Relaxed structures: TaSnSe2S2

Sheets with different numbers of (100) layers were taken from layered TaSnSe2S2, stacked as in the bulk. Indices refer to the conventional cell of the ordered crystal (Pm). Each sheet stands free in vacuum, and its atoms and in-plane lattice relaxed.

TaSnSe2S2 (Pm), relaxed in PBE+D3(BJ) (GPAW):
{"group": "Pm", "cell": {"a": 5.807, "b": 3.585, "c": 6.644, "beta": 91.22}, "sites": [["S", "1a", 0.7492, 0, 0.6579], ["S", "1b", 0.7493, 0.5, 0.1847], ["Se", "1a", 0.257, 0, 0.3566], ["Se", "1b", 0.2652, 0.5, 0.8014], ["Sn", "1a", 0.0167, 0, 0.0052], ["Ta", "1b", 0.9626, 0.5, 0.4941]]}

A sheet of TaSnSe2S2 (Pm), 1 layer, relaxed in PBE+D3(BJ) (GPAW):
6
Lattice="6.6523 0 0 0 3.6033 0 0 0 15.9982" pbc="T T F"
S 2.216 0 6.484
S 5.424 1.802 6.533
Ta 3.36 1.802 7.673
Sn 6.623 0 8.116
Se 4.27 0 9.426
Se 1.392 1.802 9.508

A sheet of TaSnSe2S2 (Pm), 2 layers, relaxed in PBE+D3(BJ) (GPAW):
12
Lattice="6.6507 0 0 0 3.5957 0 0 0 21.8122" pbc="T T F"
S 2.217 0 6.467
S 5.411 1.798 6.506
Ta 3.355 1.798 7.675
Sn 6.614 0 8.076
Se 4.28 0 9.41
Se 1.368 1.798 9.484
S 2.364 0 12.334
S 5.537 1.798 12.346
Ta 3.494 1.798 13.536
Sn 0.099 0 13.921
Se 4.418 0 15.275
Se 1.507 1.798 15.334
